Relaxed structures: NbZnPt2

In NbZnPt2, every Zn atom was replaced by V, Mn or Fe. Each began in the structure of NbZnPt2, and the atoms and the lattice relaxed within its symmetry.

NbZnPt2 (P4/mmm), relaxed in LDA (VASP):
{"group": "P4/mmm", "cell": {"a": 3.911, "c": 3.914}, "sites": [["Nb", "1c", 0.5, 0.5, 0], ["Pt", "2e", 0, 0.5, 0.5], ["Zn", "1a", 0, 0, 0]]}

NbZnPt2 (P4/mmm), relaxed in r2SCAN+rVV10 (our DFT code):
{"group": "P4/mmm", "cell": {"a": 3.95, "c": 3.93}, "sites": [["Nb", "1c", 0.5, 0.5, 0], ["Pt", "2e", 0, 0.5, 0.5], ["Zn", "1a", 0, 0, 0]]}

NbZnPt2 (P4/mmm), relaxed in MS-B86bl (VASP):
{"group": "P4/mmm", "cell": {"a": 3.941, "c": 3.935}, "sites": [["Nb", "1c", 0.5, 0.5, 0], ["Pt", "2e", 0, 0.5, 0.5], ["Zn", "1a", 0, 0, 0]]}

NbVPt2 (P4/mmm), relaxed in r2SCAN (our DFT code):
{"group": "P4/mmm", "cell": {"a": 3.874, "c": 4.026}, "sites": [["Nb", "1c", 0.5, 0.5, 0], ["Pt", "2e", 0, 0.5, 0.5], ["V", "1a", 0, 0, 0]]}

NbVPt2 (P4/mmm), relaxed in PBEsol (our DFT code):
{"group": "P4/mmm", "cell": {"a": 3.849, "c": 4.004}, "sites": [["Nb", "1c", 0.5, 0.5, 0], ["Pt", "2e", 0, 0.5, 0.5], ["V", "1a", 0, 0, 0]]}

NbVPt2 (P4/mmm), relaxed in LDA (VASP):
{"group": "P4/mmm", "cell": {"a": 3.827, "c": 3.985}, "sites": [["Nb", "1c", 0.5, 0.5, 0], ["Pt", "2e", 0, 0.5, 0.5], ["V", "1a", 0, 0, 0]]}

NbVPt2 (P4/mmm), relaxed in r2SCAN+rVV10 (our DFT code):
{"group": "P4/mmm", "cell": {"a": 3.862, "c": 4.015}, "sites": [["Nb", "1c", 0.5, 0.5, 0], ["Pt", "2e", 0, 0.5, 0.5], ["V", "1a", 0, 0, 0]]}

NbVPt2 (P4/mmm), relaxed in MS-B86bl (VASP):
{"group": "P4/mmm", "cell": {"a": 3.857, "c": 4.015}, "sites": [["Nb", "1c", 0.5, 0.5, 0], ["Pt", "2e", 0, 0.5, 0.5], ["V", "1a", 0, 0, 0]]}

NbVPt2 (P4/mmm), relaxed in HSE06 (our DFT code):
{"group": "P4/mmm", "cell": {"a": 3.854, "c": 4.023}, "sites": [["Nb", "1c", 0.5, 0.5, 0], ["Pt", "2e", 0, 0.5, 0.5], ["V", "1a", 0, 0, 0]]}

MnNbPt2 (P4/mmm), spin-polarized, relaxed in PBEsol (our DFT code):
{"group": "P4/mmm", "cell": {"a": 3.847, "c": 3.95}, "sites": [["Mn", "1a", 0, 0, 0], ["Nb", "1c", 0.5, 0.5, 0], ["Pt", "2e", 0, 0.5, 0.5]]}

MnNbPt2 (P4/mmm), spin-polarized, relaxed in LDA (VASP):
{"group": "P4/mmm", "cell": {"a": 3.81, "c": 3.931}, "sites": [["Mn", "1a", 0, 0, 0], ["Nb", "1c", 0.5, 0.5, 0], ["Pt", "2e", 0, 0.5, 0.5]]}

MnNbPt2 (P4/mmm), spin-polarized, relaxed in r2SCAN+rVV10 (our DFT code):
{"group": "P4/mmm", "cell": {"a": 3.901, "c": 3.956}, "sites": [["Mn", "1a", 0, 0, 0], ["Nb", "1c", 0.5, 0.5, 0], ["Pt", "2e", 0, 0.5, 0.5]]}

MnNbPt2 (P4/mmm), spin-polarized, relaxed in MS-B86bl (VASP):
{"group": "P4/mmm", "cell": {"a": 3.874, "c": 3.958}, "sites": [["Mn", "1a", 0, 0, 0], ["Nb", "1c", 0.5, 0.5, 0], ["Pt", "2e", 0, 0.5, 0.5]]}

MnNbPt2 (P4/mmm), spin-polarized, relaxed in HSE06 (our DFT code):
{"group": "P4/mmm", "cell": {"a": 3.964, "c": 3.953}, "sites": [["Mn", "1a", 0, 0, 0], ["Nb", "1c", 0.5, 0.5, 0], ["Pt", "2e", 0, 0.5, 0.5]]}

NbFePt2 (P4/mmm), spin-polarized, relaxed in PBEsol (our DFT code):
{"group": "P4/mmm", "cell": {"a": 3.801, "c": 3.953}, "sites": [["Fe", "1a", 0, 0, 0], ["Nb", "1c", 0.5, 0.5, 0], ["Pt", "2e", 0, 0.5, 0.5]]}

NbFePt2 (P4/mmm), spin-polarized, relaxed in LDA (VASP):
{"group": "P4/mmm", "cell": {"a": 3.772, "c": 3.93}, "sites": [["Fe", "1a", 0, 0, 0], ["Nb", "1c", 0.5, 0.5, 0], ["Pt", "2e", 0, 0.5, 0.5]]}

NbFePt2 (P4/mmm), spin-polarized, relaxed in r2SCAN+rVV10 (our DFT code):
{"group": "P4/mmm", "cell": {"a": 3.852, "c": 3.972}, "sites": [["Fe", "1a", 0, 0, 0], ["Nb", "1c", 0.5, 0.5, 0], ["Pt", "2e", 0, 0.5, 0.5]]}

NbFePt2 (P4/mmm), spin-polarized, relaxed in MS-B86bl (VASP):
{"group": "P4/mmm", "cell": {"a": 3.824, "c": 3.967}, "sites": [["Fe", "1a", 0, 0, 0], ["Nb", "1c", 0.5, 0.5, 0], ["Pt", "2e", 0, 0.5, 0.5]]}

NbFePt2 (P4/mmm), spin-polarized, relaxed in HSE06 (our DFT code):
{"group": "P4/mmm", "cell": {"a": 3.92, "c": 3.947}, "sites": [["Fe", "1a", 0, 0, 0], ["Nb", "1c", 0.5, 0.5, 0], ["Pt", "2e", 0, 0.5, 0.5]]}

NbFePt2 (P4/mmm), held on the lattice of NbZnPt2, spin-polarized, relaxed in r2SCAN (our DFT code):
{"group": "P4/mmm", "cell": {"a": 3.965, "c": 3.94}, "sites": [["Fe", "1a", 0, 0, 0], ["Nb", "1c", 0.5, 0.5, 0], ["Pt", "2e", 0, 0.5, 0.5]]}

NbFePt2 (P4/mmm), held on the lattice of NbZnPt2, spin-polarized, relaxed in PBEsol (our DFT code):
{"group": "P4/mmm", "cell": {"a": 3.935, "c": 3.932}, "sites": [["Fe", "1a", 0, 0, 0], ["Nb", "1c", 0.5, 0.5, 0], ["Pt", "2e", 0, 0.5, 0.5]]}

NbFePt2 (P4/mmm), held on the lattice of NbZnPt2, spin-polarized, relaxed in LDA (VASP):
{"group": "P4/mmm", "cell": {"a": 3.91, "c": 3.914}, "sites": [["Fe", "1a", 0, 0, 0], ["Nb", "1c", 0.5, 0.5, 0], ["Pt", "2e", 0, 0.5, 0.5]]}

NbFePt2 (P4/mmm), held on the lattice of NbZnPt2, spin-polarized, relaxed in r2SCAN+rVV10 (our DFT code):
{"group": "P4/mmm", "cell": {"a": 3.95, "c": 3.929}, "sites": [["Fe", "1a", 0, 0, 0], ["Nb", "1c", 0.5, 0.5, 0], ["Pt", "2e", 0, 0.5, 0.5]]}

NbFePt2 (P4/mmm), held on the lattice of NbZnPt2, spin-polarized, relaxed in MS-B86bl (VASP):
{"group": "P4/mmm", "cell": {"a": 3.941, "c": 3.935}, "sites": [["Fe", "1a", 0, 0, 0], ["Nb", "1c", 0.5, 0.5, 0], ["Pt", "2e", 0, 0.5, 0.5]]}

NbFePt2 (P4/mmm), held on the lattice of NbZnPt2, spin-polarized, relaxed in HSE06 (our DFT code):
{"group": "P4/mmm", "cell": {"a": 3.951, "c": 3.952}, "sites": [["Fe", "1a", 0, 0, 0], ["Nb", "1c", 0.5, 0.5, 0], ["Pt", "2e", 0, 0.5, 0.5]]}
